Relaxed structures: Sc2ZrN3

In Sc2ZrN3, every Zr atom was replaced by Ti, Sn or Hf. Each began in the structure of Sc2ZrN3, and the atoms and the lattice relaxed within its symmetry.

Sc2ZrN3 (Immm), relaxed in BEEF-vdW (VASP):
{"group": "Immm", "cell": {"a": 3.217, "b": 4.537, "c": 9.649}, "sites": [["N", "2d", 0, 0.5, 0], ["N", "4j", 0, 0.5, 0.334], ["Sc", "4i", 0, 0, 0.3322], ["Zr", "2a", 0, 0, 0]]}

Sc2ZrN3 (Immm), relaxed in r2SCAN+SOC (our DFT code):
{"group": "Immm", "cell": {"a": 3.203, "b": 4.517, "c": 9.605}, "sites": [["N", "2d", 0, 0.5, 0], ["N", "4j", 0, 0.5, 0.3341], ["Sc", "4i", 0, 0, 0.3321], ["Zr", "2a", 0, 0, 0]]}

Sc2TiN3 (Immm), relaxed in BEEF-vdW (VASP):
{"group": "Immm", "cell": {"a": 3.118, "b": 4.425, "c": 9.397}, "sites": [["N", "2d", 0, 0.5, 0], ["N", "4j", 0, 0.5, 0.341], ["Sc", "4i", 0, 0, 0.3333], ["Ti", "2a", 0, 0, 0]]}

Sc2TiN3 (Immm), relaxed in r2SCAN+SOC (our DFT code):
{"group": "Immm", "cell": {"a": 3.1, "b": 4.401, "c": 9.345}, "sites": [["N", "2d", 0, 0.5, 0], ["N", "4j", 0, 0.5, 0.3414], ["Sc", "4i", 0, 0, 0.3333], ["Ti", "2a", 0, 0, 0]]}

Sc2SnN3 (Immm), unstable to distortion according to a learned potential, relaxed in PBEsol (our DFT code):
{"group": "Immm", "cell": {"a": 3.241, "b": 4.517, "c": 9.889}, "sites": [["N", "2d", 0, 0.5, 0], ["N", "4j", 0, 0.5, 0.3177], ["Sc", "4i", 0, 0, 0.3312], ["Sn", "2a", 0, 0, 0]]}

Sc2SnN3 (Immm), unstable to distortion according to a learned potential, relaxed in BEEF-vdW (VASP):
{"group": "Immm", "cell": {"a": 3.297, "b": 4.568, "c": 10.071}, "sites": [["N", "2d", 0, 0.5, 0], ["N", "4j", 0, 0.5, 0.3157], ["Sc", "4i", 0, 0, 0.3302], ["Sn", "2a", 0, 0, 0]]}

Sc2SnN3 (Immm), unstable to distortion according to a learned potential, relaxed in r2SCAN+SOC (our DFT code):
{"group": "Immm", "cell": {"a": 3.263, "b": 4.534, "c": 9.959}, "sites": [["N", "2d", 0, 0.5, 0], ["N", "4j", 0, 0.5, 0.3179], ["Sc", "4i", 0, 0, 0.3309], ["Sn", "2a", 0, 0, 0]]}

Sc2SnN3 (Immm), unstable to distortion according to a learned potential, relaxed in HSE06 (our DFT code):
{"group": "Immm", "cell": {"a": 3.259, "b": 4.516, "c": 9.962}, "sites": [["N", "2d", 0, 0.5, 0], ["N", "4j", 0, 0.5, 0.3172], ["Sc", "4i", 0, 0, 0.3306], ["Sn", "2a", 0, 0, 0]]}

Sc2HfN3 (Immm), relaxed in BEEF-vdW (VASP):
{"group": "Immm", "cell": {"a": 3.2, "b": 4.51, "c": 9.605}, "sites": [["Hf", "2a", 0, 0, 0], ["N", "2d", 0, 0.5, 0], ["N", "4j", 0, 0.5, 0.337], ["Sc", "4i", 0, 0, 0.3323]]}

Sc2HfN3 (Immm), relaxed in r2SCAN+SOC (our DFT code):
{"group": "Immm", "cell": {"a": 3.186, "b": 4.49, "c": 9.561}, "sites": [["Hf", "2a", 0, 0, 0], ["N", "2d", 0, 0.5, 0], ["N", "4j", 0, 0.5, 0.3369], ["Sc", "4i", 0, 0, 0.3322]]}

Sc2TiN3 (Immm), held on the lattice of Sc2ZrN3, relaxed in BEEF-vdW (VASP):
{"group": "Immm", "cell": {"a": 3.217, "b": 4.537, "c": 9.649}, "sites": [["N", "2d", 0, 0.5, 0], ["N", "4j", 0, 0.5, 0.3413], ["Sc", "4i", 0, 0, 0.3341], ["Ti", "2a", 0, 0, 0]]}

Sc2TiN3 (Immm), held on the lattice of Sc2ZrN3, relaxed in r2SCAN+SOC (our DFT code):
{"group": "Immm", "cell": {"a": 3.203, "b": 4.517, "c": 9.605}, "sites": [["N", "2d", 0, 0.5, 0], ["N", "4j", 0, 0.5, 0.3418], ["Sc", "4i", 0, 0, 0.3341], ["Ti", "2a", 0, 0, 0]]}
